Relaxed structures: C

Films of C with (10-10) faces were cut to different thicknesses. Hydrogen caps every broken bond. The in-plane lattice was held at the bulk's, and all atoms relaxed.

The (10-10) surface of C (P63/mmc), 4.4 Å film, hydrogen-capped, relaxed in PBE (Quantum ESPRESSO):
12
Lattice="2.5109 0 0 0 4.1788 0 0 0 18.0069" pbc="T T F"
H 1.255 0.07 6.528
H 1.255 2.02 6.528
C 1.255 2.364 7.578
C 1.255 3.904 7.578
C 0 0.263 8.273
C 0 1.826 8.273
C 0 2.353 9.734
C 0 3.915 9.734
C 1.255 0.275 10.429
C 1.255 1.815 10.429
H 1.255 2.159 11.479
H 1.255 4.109 11.479

The (10-10) surface of C (P63/mmc), 8.7 Å film, hydrogen-capped, relaxed in PBE (Quantum ESPRESSO):
20
Lattice="2.5109 0 0 0 4.1788 0 0 0 22.3576" pbc="T T F"
H 1.255 0.07 6.527
H 1.255 2.02 6.527
C 1.255 2.364 7.578
C 1.255 3.904 7.578
C 0 0.264 8.273
C 0 1.825 8.273
C 0 2.351 9.729
C 0 3.918 9.729
C 1.255 0.262 10.454
C 1.255 1.827 10.454
C 1.255 2.352 11.904
C 1.255 3.917 11.904
C 0 0.261 12.629
C 0 1.828 12.629
C 0 2.354 14.084
C 0 3.914 14.084
C 1.255 0.275 14.78
C 1.255 1.815 14.78
H 1.255 2.159 15.83
H 1.255 4.109 15.83

The (10-10) surface of C (P63/mmc), 13.1 Å film, hydrogen-capped, relaxed in PBE (Quantum ESPRESSO):
28
Lattice="2.5109 0 0 0 4.1788 0 0 0 26.7084" pbc="T T F"
H 1.255 0.07 6.527
H 1.255 2.02 6.527
C 1.255 2.364 7.578
C 1.255 3.904 7.578
C 0 0.264 8.273
C 0 1.825 8.273
C 0 2.351 9.729
C 0 3.918 9.729
C 1.255 0.262 10.454
C 1.255 1.827 10.454
C 1.255 2.352 11.904
C 1.255 3.917 11.904
C 0 0.262 12.629
C 0 1.827 12.629
C 0 2.352 14.079
C 0 3.917 14.079
C 1.255 0.262 14.805
C 1.255 1.827 14.805
C 1.255 2.352 16.255
C 1.255 3.917 16.255
C 0 0.261 16.98
C 0 1.828 16.98
C 0 2.354 18.435
C 0 3.914 18.435
C 1.255 0.275 19.131
C 1.255 1.815 19.131
H 1.255 2.159 20.181
H 1.255 4.109 20.181

The (10-10) surface of C (P63/mmc), 17.4 Å film, hydrogen-capped, relaxed in PBE (Quantum ESPRESSO):
36
Lattice="2.5109 0 0 0 4.1788 0 0 0 31.0591" pbc="T T F"
H 1.255 0.07 6.527
H 1.255 2.02 6.527
C 1.255 2.364 7.577
C 1.255 3.904 7.577
C 0 0.264 8.273
C 0 1.825 8.273
C 0 2.351 9.728
C 0 3.918 9.728
C 1.255 0.262 10.453
C 1.255 1.827 10.453
C 1.255 2.352 11.904
C 1.255 3.917 11.904
C 0 0.262 12.629
C 0 1.827 12.629
C 0 2.352 14.079
C 0 3.917 14.079
C 1.255 0.262 14.804
C 1.255 1.827 14.804
C 1.255 2.352 16.255
C 1.255 3.917 16.255
C 0 0.262 16.98
C 0 1.827 16.98
C 0 2.352 18.43
C 0 3.917 18.43
C 1.255 0.262 19.155
C 1.255 1.827 19.155
C 1.255 2.352 20.606
C 1.255 3.917 20.606
C 0 0.261 21.331
C 0 1.828 21.331
C 0 2.354 22.786
C 0 3.914 22.786
C 1.255 0.275 23.482
C 1.255 1.815 23.482
H 1.255 2.159 24.532
H 1.255 4.109 24.532
